Relaxed structures: SiMoN2

The amount of Sn in SiMoN2 was varied, by putting it in place of one Si atom in cells of 36 and 16 atoms. In each cell the atoms and the lattice relaxed.

Sn substituting for Si in SiMoN2 (P3m1), 11.1% Sn, relaxed in PBE (VASP):
{"group": "R3m", "cell": {"a": 8.814, "c": 17.475}, "sites": [["Mo", "9b", 0.2198, 0.4396, 0.5453], ["Mo", "9b", 0.2215, 0.1107, 0.5468], ["Mo", "9b", 0.2217, 0.1108, 0.212], ["N", "3a", 0, 0, 0.2856], ["N", "3a", 0, 0, 0.618], ["N", "3a", 0, 0, 0.9502], ["N", "9b", 0.2004, 0.4009, 0.4194], ["N", "9b", 0.2215, 0.443, 0.0834], ["N", "9b", 0.222, 0.444, 0.7488], ["N", "18c", 0.0002, 0.3326, 0.9505], ["Si", "3a", 0, 0, 0.0489], ["Si", "3a", 0, 0, 0.3852], ["Si", "18c", 0.006, 0.3343, 0.0484], ["Sn", "3a", 0, 0, 0.7418]]}

Sn substituting for Si in SiMoN2 (P3m1), 25% Sn, relaxed in PBE (VASP):
{"group": "P3m1", "cell": {"a": 5.978, "c": 5.844}, "sites": [["Mo", "1b", "1/3", "2/3", 0.0325], ["Mo", "3d", 0.3354, 0.1677, 0.0289], ["N", "1a", 0, 0, 0.8279], ["N", "1b", "1/3", "2/3", 0.4228], ["N", "3d", 0.0049, 0.5025, 0.8163], ["N", "3d", 0.3803, 0.1902, 0.4092], ["Si", "3d", 0.5011, 0.0021, 0.5228], ["Sn", "1a", 0, 0, 0.4656]]}
